Relaxed structures: TaNbCo2Si4

In TaNbCo2Si4, every Ta atom was replaced by Ti or Mo. Each began in the structure of TaNbCo2Si4, and the atoms and the lattice relaxed within its symmetry.

TiNbCo2Si4 (P-4m2), unstable to distortion according to a learned potential, relaxed in PBEsol:
{"group": "P-4m2", "cell": {"a": 3.555, "c": 8.075}, "sites": [["Co", "2g", 0, 0.5, 0.7199], ["Nb", "1a", 0, 0, 0], ["Si", "1b", 0.5, 0.5, 0], ["Si", "1d", 0, 0, 0.5], ["Si", "2g", 0, 0.5, 0.2546], ["Ti", "1c", 0.5, 0.5, 0.5]]}

MoNbCo2Si4 (P-4m2), unstable to distortion according to a learned potential, relaxed in PBEsol:
{"group": "P-4m2", "cell": {"a": 3.494, "c": 8.327}, "sites": [["Co", "2g", 0, 0.5, 0.7403], ["Mo", "1c", 0.5, 0.5, 0.5], ["Nb", "1a", 0, 0, 0], ["Si", "1b", 0.5, 0.5, 0], ["Si", "1d", 0, 0, 0.5], ["Si", "2g", 0, 0.5, 0.2533]]}
